Relaxed structures: FeCo2PtNi4

One point defect at a time was put into FeCo2PtNi4: Co vacancy; Ni-on-Co antisite; Ni-on-Pt antisite. The perfect cell has 32 atoms. Its lattice was held, and the atoms relaxed.

FeCo2PtNi4 (P4mm), spin-polarized, relaxed in r2SCAN:
{"group": "P4mm", "cell": {"a": 3.566, "c": 7.184}, "sites": [["Co", "2c", 0, 0.5, 0.7436], ["Fe", "1a", 0, 0, 0.5001], ["Ni", "1b", 0.5, 0.5, 0.0018], ["Ni", "1b", 0.5, 0.5, 0.4947], ["Ni", "2c", 0, 0.5, 0.2587], ["Pt", "1a", 0, 0, 0.9988]]}

A neutral Co vacancy in FeCo2PtNi4 (P4mm), 32-atom cell, spin-polarized, relaxed in r2SCAN:
{"group": "Imm2", "cell": {"a": 7.133, "b": 7.133, "c": 14.368}, "sites": [["Co", "2a", 0, 0, 0.8758], ["Co", "2b", 0, 0.5, 0.3764], ["Co", "2b", 0, 0.5, 0.8772], ["Co", "8e", 0.2486, 0.2461, 0.8793], ["Fe", "4c", 0.2444, 0, 0.4974], ["Fe", "4c", 0.2494, 0, 0.0007], ["Ni", "2a", 0, 0, 0.1224], ["Ni", "2a", 0, 0, 0.6186], ["Ni", "2b", 0, 0.5, 0.1191], ["Ni", "2b", 0, 0.5, 0.6231], ["Ni", "4d", 0, 0.25, 0.2486], ["Ni", "4d", 0, 0.2509, 0.0023], ["Ni", "4d", 0, 0.251, 0.7496], ["Ni", "4d", 0, 0.2515, 0.5018], ["Ni", "8e", 0.25, 0.2505, 0.6207], ["Pt", "4c", 0.2444, 0, 0.2541], ["Pt", "4c", 0.2496, 0, 0.7496]]}

A neutral Co vacancy in FeCo2PtNi4 (P4mm), 32-atom cell, spin-polarized, relaxed in PBEsol:
{"group": "Imm2", "cell": {"a": 7.092, "b": 7.092, "c": 14.199}, "sites": [["Co", "2a", 0, 0, 0.8785], ["Co", "2b", 0, 0.5, 0.3783], ["Co", "2b", 0, 0.5, 0.8786], ["Co", "8e", 0.2488, 0.2466, 0.8795], ["Fe", "4c", 0.2433, 0, 0.4959], ["Fe", "4c", 0.2492, 0.5, 0.5009], ["Ni", "2a", 0, 0, 0.1216], ["Ni", "2a", 0, 0, 0.6182], ["Ni", "2b", 0, 0.5, 0.1182], ["Ni", "2b", 0, 0.5, 0.6232], ["Ni", "4d", 0, 0.2505, 0.0007], ["Ni", "4d", 0, 0.2516, 0.5001], ["Ni", "4d", 0, 0.2523, 0.2498], ["Ni", "4d", 0, 0.253, 0.7514], ["Ni", "8e", 0.2496, 0.2503, 0.6198], ["Pt", "4c", 0.2417, 0, 0.255], ["Pt", "4c", 0.2485, 0, 0.7497]]}

A neutral Ni-on-Co antisite in FeCo2PtNi4 (P4mm), 32-atom cell, spin-polarized, relaxed in r2SCAN:
32
Lattice="0 7.1329 0 -7.1329 0 0 3.5664 3.5664 7.184" pbc="T T T"
Pt -3.566 0.005 0.008
Pt -3.566 3.562 0.008
Pt 0 3.575 0.01
Pt 0 7.124 0.01
Co -3.566 1.783 1.83
Co -3.566 5.35 1.823
Co 0 5.35 1.833
Ni 0 1.783 1.866
Co -5.338 3.579 1.852
Co -1.795 3.579 1.852
Co -5.338 7.12 1.852
Co -1.795 7.12 1.852
Fe -3.566 3.568 3.592
Fe 0 3.572 3.589
Ni -1.786 5.35 3.63
Ni 1.786 5.35 3.63
Fe -3.566 7.131 3.592
Fe 0 7.128 3.589
Ni -1.775 8.916 3.614
Ni 1.775 8.916 3.614
Ni -1.782 3.567 5.326
Ni 1.782 3.567 5.326
Ni -3.566 5.35 5.332
Ni 0 5.35 5.328
Ni -1.782 7.133 5.326
Ni 1.782 7.133 5.326
Ni -3.566 8.916 5.316
Ni 0 8.916 5.318
Ni -1.797 5.35 7.18
Ni 1.797 5.35 7.18
Ni -1.776 8.916 7.171
Ni 1.776 8.916 7.171

A neutral Ni-on-Co antisite in FeCo2PtNi4 (P4mm), 32-atom cell, spin-polarized, relaxed in PBEsol:
32
Lattice="0 7.0916 0 -7.0916 0 0 3.5458 3.5458 7.0995" pbc="T T T"
Ni -5.322 1.773 0.01
Ni -1.769 1.773 0.01
Pt -3.546 3.546 0.01
Pt 0 3.548 0.009
Ni -5.317 5.319 0.015
Ni -1.775 5.319 0.015
Pt -3.546 7.091 0.01
Pt 0 7.089 0.009
Co -3.546 1.773 1.827
Co -5.311 3.556 1.838
Co -1.781 3.556 1.838
Co -3.546 5.319 1.828
Co 0 5.319 1.83
Co -5.311 7.081 1.838
Co -1.781 7.081 1.838
Ni 0 1.773 1.851
Fe -3.546 3.546 3.545
Fe 0 3.549 3.544
Fe -3.546 7.091 3.545
Fe 0 7.089 3.544
Ni -1.772 5.319 3.56
Ni 1.772 5.319 3.56
Ni -1.774 8.864 3.552
Ni 1.774 8.864 3.552
Ni -3.546 8.864 5.249
Ni 0 8.864 5.247
Ni -1.771 3.546 5.252
Ni 1.771 3.546 5.252
Ni -3.546 5.319 5.257
Ni 0 5.319 5.258
Ni -1.771 7.091 5.252
Ni 1.771 7.091 5.252

A neutral Ni-on-Pt antisite in FeCo2PtNi4 (P4mm), 32-atom cell, spin-polarized, relaxed in r2SCAN:
{"group": "I4mm", "cell": {"a": 7.133, "c": 14.368}, "sites": [["Co", "8d", 0, 0.2441, 0.1255], ["Co", "8d", 0, 0.2503, 0.6282], ["Fe", "2a", 0, 0, 0.2502], ["Fe", "2a", 0, 0, 0.7501], ["Fe", "4b", 0, 0.5, 0.2499], ["Ni", "2a", 0, 0, 0.0018], ["Ni", "8c", 0.2452, 0.2452, 0.9989], ["Ni", "8c", 0.25, 0.25, 0.2527], ["Ni", "8d", 0, 0.2462, 0.8728], ["Ni", "8d", 0, 0.2505, 0.3709], ["Pt", "2a", 0, 0, 0.5005], ["Pt", "4b", 0, 0.5, 0.0008]]}

A neutral Ni-on-Pt antisite in FeCo2PtNi4 (P4mm), 32-atom cell, spin-polarized, relaxed in PBEsol:
{"group": "I4mm", "cell": {"a": 7.092, "c": 14.199}, "sites": [["Co", "8d", 0, 0.2446, 0.1266], ["Co", "8d", 0, 0.2495, 0.6289], ["Fe", "2a", 0, 0, 0.2499], ["Fe", "2a", 0, 0, 0.75], ["Fe", "4b", 0, 0.5, 0.2494], ["Ni", "2a", 0, 0, 0.0019], ["Ni", "8c", 0.2452, 0.2452, 0.0008], ["Ni", "8c", 0.2499, 0.2499, 0.7506], ["Ni", "8d", 0, 0.2463, 0.8721], ["Ni", "8d", 0, 0.2509, 0.3702], ["Pt", "2a", 0, 0, 0.5003], ["Pt", "4b", 0, 0.5, 0.001]]}
